Crystal record: Co2Mn3FeO8 (R-3m)

The starting structure is that of CuCo5O8 (R-3m), with the Co on one of its sites replaced by Mn, and Cu replaced by Fe.

VASP relaxed the atoms and the lattice in PBE+U, with PBE PAW potentials (O, Mn_pv, Fe_pv, Co), a 520 eV cutoff, Gaussian smearing of 0.05 eV, U = 3.9 eV on Mn d, U = 5.3 eV on Fe d, U = 3.32 eV on Co d and 5×5×5 k-points along the computed cell's own vectors. r2SCAN was run once at that geometry, with no U, from the same starting spins. The spins are collinear and spin–orbit coupling is left out, so no moment has an orbital part. An atom's moment is the part within a sphere round it, so the atoms' moments needn't add up to the cell's. In a test, such moments on V to Ni lay typically 0.2 to 0.4 μB from measured ordered moments. In a test, a search of spin orders like the one below ended with antiparallel spins for three in four known antiferromagnets, and with parallel ones for seven in eight ferromagnets.

Computing times, on virtual CPUs of a shared server
Method | k-points | Work | Runs | Total CPU time
PBE+U (VASP) | 5×5×5 | 1 cell of 14 atoms, relaxed | 18 | 5.9 h
r2SCAN (VASP) | 5×5×5 | 1 cell of 14 atoms, fixed geometry | 1 | 22 min
A total includes any relaxation, mostly from another method's geometry, and further runs for band edges, spin states, other properties or references, whose cells and meshes can differ.

A machine-learned potential finds that the relaxed structure, once disturbed, distorts and gains about 40 meV per atom or more. In a metal, r2SCAN tends to overstate moments. The PBE+U formation energy is against the pure elements, each relaxed by the same method but with no U on Mn, Fe or Co. It includes the fitted corrections of Wang et al. (2021) that the Materials Project uses: −0.687 eV for each O, −1.668 eV for each Mn, −2.256 eV for each Fe and −1.638 eV for each Co. In a test on known compounds, such values lay typically 0.05 eV per atom from measured enthalpies, and over 0.18 in one case of ten. It doesn't show whether the crystal is stable against other compounds.

The crystal is trigonal (R-3m). Its 14-atom cell in extended XYZ format, in Å:
14
Lattice="3.0261 1.7471 4.8821 -3.0261 1.7471 4.8821 0 -3.4943 4.8821" pbc="T T T"
O 0 0 3.673
O 0 0 10.973
O -1.367 0.789 6.01
O 0 1.579 8.637
O 1.367 -0.789 8.637
O -1.367 -0.789 8.637
O 1.367 0.789 6.01
O 0 -1.579 6.01
Mn 0 1.747 4.882
Mn -1.513 -0.874 4.882
Mn 1.513 -0.874 4.882
Fe 0 0 7.323
Co 0 0 12.864
Co 0 0 1.783

Spin moments in μB, in the same order of atoms:
PBE+U: 0.01 0.01 −0.02 −0.02 −0.02 −0.02 −0.02 −0.02 3.93 3.93 3.93 4.30 −2.64 −2.64
r2SCAN: −0.04 −0.04 0.03 0.03 0.03 0.03 0.03 0.03 3.83 3.83 3.83 4.10 −2.58 −2.58

Net spin moment of the 14-atom cell: PBE+U gives 11.00 μB, r2SCAN gives 10.91 μB
Formation energy: PBE+U gives −1.746 eV/atom
Volume: PBE+U gives 11.06 Å³ per atom

In PBE+U the state given has antiparallel spins that don't cancel, and no gap or one of under 0.1 eV. Its spins started with sizes of 5 μB on Mn, 5 μB on Fe and 4 μB on Co. The crystal was first relaxed from a start with parallel spins, and two other patterns of signs were then tried at that geometry. The lower lay 70 meV per atom of Co, Fe or Mn below the first state, so it was relaxed in its turn and is the one given. The first had parallel spins, with a net moment of 23.00 μB for this cell. An order that wasn't tried may lie lower. The relaxation kept the symmetry of the atoms and their starting spins. Any distortions of under 0.02 Å were then averaged out.